Trigonal Pd3Pb4 from first principles

This crystal was built from Pd3Sn4 (R-3m) by replacing Sn by Pb.

Method
r2SCAN: meta-GGA DFT (VASP), gave the structure
PBEsol: plane-wave DFT (VASP), relaxed for itself
PET-MAD-S 1.6: machine-learned potential, relaxed for itself
vdW-DF2: plane-wave DFT (VASP), relaxed for itself

Computing times, on virtual CPUs of a shared Intel Xeon server
Method | k-points | One run
r2SCAN (VASP) | 10×10×10 | not given
r2SCAN (GPAW) | 10×10×10 | 38 min on 8 CPUs
PBEsol (VASP) | 10×10×10 | not given
vdW-DF2 (VASP) | 10×10×10 | not given
SCAN (VASP) | 10×10×10 | not given
HSE06 (VASP) | 8×8×8 | not given
PET-MAD-S 1.6 | n/a | under 1 s on 1 CPU
One run is the wall time to compute the 7-atom cell from scratch, at fixed geometry with those k-points, plus any analysis of its bands, orbitals and charges, which differs between methods. HSE06 (VASP) takes its exact exchange from every second k-point along each axis.

vdW-DF2 is the second nonlocal van der Waals functional, made for molecules. The density of states is a broadened average over interpolated bands, and can be 20% or more from the value at the Fermi level itself.

Structure
The crystal is trigonal (R-3m). Its primitive cell in fractional coordinates:
a, b, c = 4.433, 4.433, 10.043 Å; α, β, γ = 102.75°, 90°, 120°
Pd 0 0 0
Pd 0.9048 0.8095 0.7143
Pd 0.0952 0.1905 0.2857
Pb 0.7999 0.5998 0.3997
Pb 0.2001 0.4002 0.6003
Pb 0.6212 0.2424 0.8636
Pb 0.3788 0.7576 0.1364

Properties
Formation energy (eV/atom): r2SCAN gives −0.249, PBEsol gives −0.203, PET-MAD-S 1.6 gives −0.244, vdW-DF2 gives −0.207
Volume per atom (Å³): r2SCAN gives 23.61, PBEsol gives 22.96, PET-MAD-S 1.6 gives 23.68, vdW-DF2 gives 27.48
Bulk modulus (GPa): PET-MAD-S 1.6 gives 73
Density of states at E_F (states/eV per atom): r2SCAN gives 0.41, PBEsol gives 0.42, vdW-DF2 gives 0.56

It has no band gap in r2SCAN, and the states at the Fermi level are mainly Pd d and Pb p. It has none in HSE06 either.

Stability
At 0 K, PET-MAD-S 1.6 finds no imaginary vibration in a supercell of 28 atoms.